Ca4SnAs (P4/mmm)

The starting structure is a calculated one from the Alexandria database (agm003756538).

The DFT code relaxed the cell in r2SCAN, with the DFT code's soft PAW datasets, plane waves to 500 eV, Gaussian smearing of 0.1 eV. A copy was also relaxed with PBEsol.

Computing times, on virtual CPUs of a shared AMD EPYC server
Method | k-points | One run
r2SCAN | 7×7×5 | 33 s on 1 CPU
PBEsol | 7×7×5 | 24 s on 1 CPU
r2SCAN+D3(BJ) | 7×7×5 | 80 s on 1 CPU
HSE06 | 6×6×4 | 41 s on 4 CPUs
HISS | 6×6×4 | 43 s on 4 CPUs
One run is the wall time to compute the 6-atom cell from scratch, at fixed geometry with those k-points, plus any analysis of its bands, orbitals and charges, which differs between methods.

The plasma energy is the unscreened one, from the bands' slopes on the Fermi surface, which was sampled on a fine grid of its own, and not on the k-mesh. It is not the plasmon's energy, which is shifted by transitions between bands. Among metals that have been measured, Drude fits to optical data mostly come within 10% of such values for simple and noble metals. They are up to about 40% lower for transition metals and their compounds, and lower still for strongly correlated ones. The mean over directions is a root mean square. The resistivity is only the part that phonons cause in a perfect, ordered crystal, by the Boltzmann equation with harmonic phonons and no thermal expansion. In tests, half of 74 compounds measured 1.1 to 2 times r2SCAN's value, or 1.2 to 2.1 times PBEsol's, in part from their defects. A quarter measured more, carbides often several times as much, and a few about a third less than was computed. The mean over directions is the inverse of the mean conductivity, and is near a polycrystal's value.

Formation energy (eV/atom): r2SCAN gives −0.915, PBEsol gives −0.788
Volume per atom (Å³): r2SCAN gives 31.86, PBEsol gives 31.02
Resistivity from phonons at 300 K (mean over directions), in μΩ cm: r2SCAN gives 51.6, PBEsol gives 36.9
Drude plasma energy (mean over directions), in eV: r2SCAN gives 2.44, PBEsol gives 2.36

It has no band gap in r2SCAN, and the states at the Fermi level are mainly Ca d. It has none in HSE06 or HISS either.

At 0 K, r2SCAN finds no imaginary vibration in a supercell of 48 atoms.

{"space_group": "P4/mmm (No. 123)", "abc_angstrom": [5.134, 5.134, 7.252], "angles": [90, 90, 90], "sites": [["Ca", "4i", 0, 0.5, 0.2596], ["As", "1d", 0.5, 0.5, 0.5], ["Sn", "1a", 0, 0, 0]]}